Trigonal Sn5S4Se6 from first principles

The starting structure is that of SnSe2 (P-3m1), with 2/5 of the Se replaced by S in one ordered arrangement.

How was it computed?
Structure relaxed by r2SCAN+D3(BJ) in the program VASP. Also run on that structure: the hybrid HSE06+D3(BJ) (VASP). Relaxed separately: rev-vdW-DF2 (VASP).

Computing times, on virtual CPUs of a shared Intel Xeon server
Method | k-points | One run
r2SCAN+D3(BJ) (VASP) | 9×9×1 | not given
r2SCAN+D3(BJ) (GPAW) | 9×9×1 | 14 min on 8 CPUs
rev-vdW-DF2 (VASP) | 9×9×1 | not given
r2SCAN+rVV10 (VASP) | 9×9×1 | not given
MS0 (VASP) | 9×9×1 | not given
LC-ωPBE (VASP) | 5×5×1 | not given
HSE06+D3(BJ) (VASP) | 10×10×1 | not given
One run is the wall time to compute the 15-atom cell from scratch, at fixed geometry with those k-points, plus any analysis of its bands, orbitals and charges, which differs between methods. HSE06+D3(BJ) (VASP) takes its exact exchange from every second k-point along each axis.

The formation energy's elemental references include the S8 molecule.

Where are the atoms?
The crystal is trigonal (P3m1). Its primitive cell in extended XYZ format, in Å:
15
Lattice="3.7593 0 0 -1.8796 3.2556 0 0 0 30.551" pbc="T T T"
S 0 2.17 7.67
S 0 2.17 13.735
S 0 2.17 19.796
S 1.88 1.085 29.02
Se 1.88 1.085 4.644
Se 0 2.17 1.494
Se 1.88 1.085 10.712
Se 1.88 1.085 16.773
Se 1.88 1.085 22.814
Se 0 2.17 26.002
Sn 0 0 30.454
Sn 0 0 6.232
Sn 0 0 12.298
Sn 0 0 18.359
Sn 0 0 24.406

What does the calculation predict?
Property | r2SCAN+D3(BJ) | HSE06+D3(BJ) | rev-vdW-DF2
Band gap (eV) | 0.79 | 1.19 | 0.38
Formation energy (eV/atom) | −0.483 | n/a | −0.397
Volume per atom (Å³) | 24.93 | n/a | 24.95
Harmonic-mean electron mass (m_e) | n/a | n/a | 0.329

In r2SCAN+D3(BJ) the gap is indirect; the valence edge is mainly Se p; the conduction edge is mainly Sn s, S p and Se p. LC-ωPBE typically makes a semiconductor's gap 4.5 eV too wide. The hybrid LC-ωPBE in the program VASP disagrees on the band gap, giving 5.59 eV.

What has been measured?
The measured band gap is 1.535 eV at 300 K (Lin et al., 2021; on samples of about this composition whose sites are disordered), while HSE06+D3(BJ) gives 1.19 eV.